Relaxed structures: UFe2CSi

Films of UFe2CSi with (100) faces were cut to different thicknesses. Each has the bulk's composition, and bare surfaces. Indices refer to the conventional cell of the ordered crystal (Cmcm). The in-plane lattice was held at the bulk's, and all atoms relaxed.

UFe2CSi (Cmcm), spin-polarized, relaxed in PBEsol:
{"group": "Cmcm", "cell": {"a": 3.667, "b": 10.586, "c": 6.433}, "sites": [["C", "4a", 0, 0, 0], ["Fe", "8f", 0, 0.1641, 0.5525], ["Si", "4c", 0, 0.2807, 0.25], ["U", "4c", 0, 0.4383, 0.75]]}

The (100) surface of UFe2CSi (Cmcm), 3.7 Å film, spin-polarized, relaxed in PBEsol:
20
Lattice="10.5862 0 0 0 6.4332 0 0 0 14.8336" pbc="T T F"
C 5.293 0 6.095
C 5.293 3.217 6.095
Si 2.14 1.608 6.204
Si 8.446 4.825 6.204
Fe 6.906 0.22 6.749
Fe 6.906 2.997 6.749
Fe 3.68 3.437 6.749
Fe 3.68 6.213 6.749
U 9.759 1.608 7.041
U 0.828 4.825 7.041
U 4.465 1.608 7.793
U 6.121 4.825 7.793
Fe 1.613 0.22 8.085
Fe 1.613 2.997 8.085
Fe 8.973 3.437 8.085
Fe 8.973 6.213 8.085
Si 7.434 1.608 8.629
Si 3.153 4.825 8.629
C 0 0 8.739
C 0 3.217 8.739

The (100) surface of UFe2CSi (Cmcm), 5.5 Å film, spin-polarized, relaxed in PBEsol (doubtful):
30
Lattice="10.5862 0 0 0 6.4332 0 0 0 16.6673" pbc="T T F"
Si 2.296 1.608 6.418
Si 8.29 4.825 6.418
C 5.293 0 6.511
C 5.293 3.217 6.511
Fe 6.986 0.343 6.586
Fe 6.986 2.873 6.586
Fe 3.6 3.56 6.586
Fe 3.6 6.09 6.586
U 9.921 1.608 6.658
U 0.666 4.825 6.658
C 0 0 8.334
Fe 1.77 0.343 8.334
U 4.563 1.608 8.334
Si 7.561 1.608 8.334
Fe 1.77 2.874 8.334
C 0 3.217 8.334
Fe 8.816 3.559 8.334
Si 3.025 4.825 8.334
U 6.023 4.825 8.334
Fe 8.816 6.09 8.334
U 9.921 1.608 10.009
U 0.666 4.825 10.009
Fe 6.986 0.343 10.082
Fe 6.986 2.873 10.082
Fe 3.6 3.56 10.082
Fe 3.6 6.09 10.082
C 5.293 0 10.157
Si 2.296 1.608 10.249
C 5.293 3.217 10.157
Si 8.29 4.825 10.249

The (100) surface of UFe2CSi (Cmcm), 7.3 Å film, spin-polarized, relaxed in PBEsol:
40
Lattice="10.5862 0 0 0 6.4332 0 0 0 18.5009" pbc="T T F"
C 5.293 0 6.24
C 5.293 3.217 6.24
Si 2.223 1.608 6.389
Si 8.363 4.825 6.389
Fe 6.946 0.262 6.684
U 9.898 1.608 6.744
Fe 6.946 2.955 6.684
Fe 3.64 3.478 6.684
U 0.688 4.825 6.744
Fe 3.64 6.171 6.684
U 4.598 1.608 8.104
U 5.988 4.825 8.104
Fe 1.729 0.324 8.293
Fe 1.729 2.892 8.293
Fe 8.858 3.541 8.293
Fe 8.858 6.109 8.293
Si 7.605 1.608 8.418
Si 2.982 4.825 8.418
C 0 0 8.49
C 0 3.217 8.49
C 5.293 0 10.011
C 5.293 3.217 10.011
Si 2.311 1.608 10.083
Si 8.275 4.825 10.083
Fe 7.022 0.324 10.208
Fe 7.022 2.892 10.208
Fe 3.565 3.541 10.208
Fe 3.565 6.109 10.208
U 9.891 1.608 10.397
U 0.695 4.825 10.397
Fe 1.653 0.262 11.817
U 4.605 1.608 11.757
Fe 1.653 2.955 11.817
Fe 8.933 3.478 11.817
U 5.981 4.825 11.757
Fe 8.933 6.171 11.817
Si 7.516 1.608 12.112
Si 3.07 4.825 12.112
C 0 0 12.261
C 0 3.217 12.261
